Relaxed structures: InCuGa2O4

In InCuGa2O4, one Ga atom in 8 was replaced by Al, Cd or Hg. All runs used one cell of 32 atoms, in which the atoms and the lattice relaxed.

Al substituting for Ga in InCuGa2O4 (P-6m2), 1 in 8, relaxed in PBEsol (VASP):
{"group": "P3m1", "cell": {"a": 5.945, "c": 12.226}, "sites": [["Al", "1a", 0, 0, 0.733], ["Cu", "1b", "1/3", "2/3", 0.5004], ["Cu", "3d", 0.3279, 0.164, 0.501], ["Ga", "1a", 0, 0, 0.2668], ["Ga", "3d", 0, 0.5, 0.2672], ["Ga", "3d", 0.5001, 0.0002, 0.7328], ["In", "1c", "2/3", "1/3", 0.0001], ["In", "3d", 0.1666, 0.3332, 0.9989], ["O", "1b", "1/3", "2/3", 0.3498], ["O", "1b", "1/3", "2/3", 0.6513], ["O", "1c", "2/3", "1/3", 0.1838], ["O", "1c", "2/3", "1/3", 0.8151], ["O", "3d", 0.1617, 0.3233, 0.8145], ["O", "3d", 0.1667, 0.3335, 0.1835], ["O", "3d", 0.3229, 0.1615, 0.6519], ["O", "3d", 0.3332, 0.1666, 0.3501]]}

Cd substituting for Ga in InCuGa2O4 (P-6m2), 1 in 8, spin-polarized, relaxed in PBEsol (VASP):
{"group": "P3m1", "cell": {"a": 6.079, "c": 12.202}, "sites": [["Cd", "1a", 0, 0, 0.7306], ["Cu", "1b", "1/3", "2/3", 0.4993], ["Cu", "3d", 0.3652, 0.1826, 0.4986], ["Ga", "1a", 0, 0, 0.2679], ["Ga", "3d", 0.0003, 0.5002, 0.266], ["Ga", "3d", 0.0004, 0.5002, 0.7344], ["In", "1c", "2/3", "1/3", 0.9998], ["In", "3d", 0.1664, 0.3328, 0.9986], ["O", "1b", "1/3", "2/3", 0.3484], ["O", "1b", "1/3", "2/3", 0.6486], ["O", "1c", "2/3", "1/3", 0.1848], ["O", "1c", "2/3", "1/3", 0.821], ["O", "3d", 0.1663, 0.3326, 0.1855], ["O", "3d", 0.1819, 0.3637, 0.8215], ["O", "3d", 0.3349, 0.1675, 0.3483], ["O", "3d", 0.3676, 0.1838, 0.647]]}

Hg substituting for Ga in InCuGa2O4 (P-6m2), 1 in 8, spin-polarized, relaxed in PBEsol (VASP):
{"group": "P3m1", "cell": {"a": 6.089, "c": 12.252}, "sites": [["Cu", "1b", "1/3", "2/3", 0.4987], ["Cu", "3d", 0.3676, 0.1838, 0.4975], ["Ga", "1a", 0, 0, 0.2682], ["Ga", "3d", 0.0002, 0.5001, 0.2661], ["Ga", "3d", 0.0008, 0.5004, 0.7341], ["Hg", "1a", 0, 0, 0.7328], ["In", "1c", "2/3", "1/3", 0.9998], ["In", "3d", 0.1666, 0.3332, 0.0009], ["O", "1b", "1/3", "2/3", 0.3482], ["O", "1b", "1/3", "2/3", 0.648], ["O", "1c", "2/3", "1/3", 0.1852], ["O", "1c", "2/3", "1/3", 0.8195], ["O", "3d", 0.1662, 0.3325, 0.1863], ["O", "3d", 0.1851, 0.3702, 0.8216], ["O", "3d", 0.3348, 0.1674, 0.3479], ["O", "3d", 0.3716, 0.1858, 0.6454]]}
